Relaxed structures: Ti3CrN4

The amount of Cl in Ti3CrN4 was varied, by putting it in place of one N atom (next to 6 Ti) in cells of 32, 16 and 8 atoms. In each cell the atoms and the lattice relaxed.

Cl substituting for N (next to 6 Ti) in Ti3CrN4 (Pm-3m), 6.25% Cl, spin-polarized, relaxed in PBEsol (Quantum ESPRESSO):
{"group": "Im-3m", "cell": {"a": 8.471}, "sites": [["Cl", "2a", 0, 0, 0], ["Cr", "8c", 0.25, 0.25, 0.25], ["N", "6b", 0, 0, 0.5], ["N", "24h", 0, 0.2493, 0.2493], ["Ti", "12d", 0, 0.25, 0.5], ["Ti", "12e", 0, 0, 0.2756]]}

Cl substituting for N (next to 6 Ti) in Ti3CrN4 (Pm-3m), 6.25% Cl, spin-polarized, relaxed in r2SCAN (VASP):
{"group": "Im-3m", "cell": {"a": 8.569}, "sites": [["Cl", "2a", 0, 0, 0], ["Cr", "8c", 0.25, 0.25, 0.25], ["N", "6b", 0, 0, 0.5], ["N", "24h", 0, 0.2492, 0.2492], ["Ti", "12d", 0, 0.25, 0.5], ["Ti", "12e", 0, 0, 0.2772]]}

Cl substituting for N (next to 6 Ti) in Ti3CrN4 (Pm-3m), 12.5% Cl, spin-polarized, relaxed in PBEsol (Quantum ESPRESSO):
{"group": "Fm-3m", "cell": {"a": 8.58}, "sites": [["Cl", "4a", 0, 0, 0], ["Cr", "8c", 0.25, 0.25, 0.25], ["N", "4b", 0, 0, 0.5], ["N", "24d", 0, 0.25, 0.25], ["Ti", "24e", 0, 0, 0.273]]}

Cl substituting for N (next to 6 Ti) in Ti3CrN4 (Pm-3m), 12.5% Cl, spin-polarized, relaxed in r2SCAN (VASP):
{"group": "Fm-3m", "cell": {"a": 8.685}, "sites": [["Cl", "4a", 0, 0, 0], ["Cr", "8c", 0.25, 0.25, 0.25], ["N", "4b", 0, 0, 0.5], ["N", "24d", 0, 0.25, 0.25], ["Ti", "24e", 0, 0, 0.2737]]}

Cl substituting for N (next to 6 Ti) in Ti3CrN4 (Pm-3m), 25% Cl, spin-polarized, relaxed in PBEsol (Quantum ESPRESSO):
{"group": "R3m", "cell": {"a": 6.251, "c": 7.509}, "sites": [["Cl", "3a", 0, 0, 0.4531], ["Cr", "3a", 0, 0, 0.0038], ["N", "9b", 0.0073, 0.5036, 0.5017], ["Ti", "9b", 0.1886, 0.3771, 0.3374]]}

Cl substituting for N (next to 6 Ti) in Ti3CrN4 (Pm-3m), 25% Cl, spin-polarized, relaxed in r2SCAN (VASP):
{"group": "R3m", "cell": {"a": 6.32, "c": 7.683}, "sites": [["Cl", "3a", 0, 0, 0.4522], ["Cr", "3a", 0, 0, 0.0086], ["N", "9b", 0.0081, 0.5041, 0.4997], ["Ti", "9b", 0.1911, 0.3822, 0.3382]]}
